Relaxed structures: Mn2Co2N

Shear strain was applied to Mn2Co2N between [010] and [100]. The strain is the decrease of the right angle between them, in hundredths of a radian. Indices refer to the conventional cell of the ordered crystal (Cmmm). Only the atoms relaxed in the strained cells.

Mn2Co2N (Cmmm), +4.5% shear strain between [010] and [100], spin-polarized, relaxed in PBEsol:
{"group": "P2/m", "cell": {"a": 4.164, "b": 2.752, "c": 4.355, "beta": 97.1}, "sites": [["Co", "2m", 0.2858, 0, 0.7047], ["Mn", "2n", 0.2355, 0.5, 0.2366], ["N", "1a", 0, 0, 0]]}
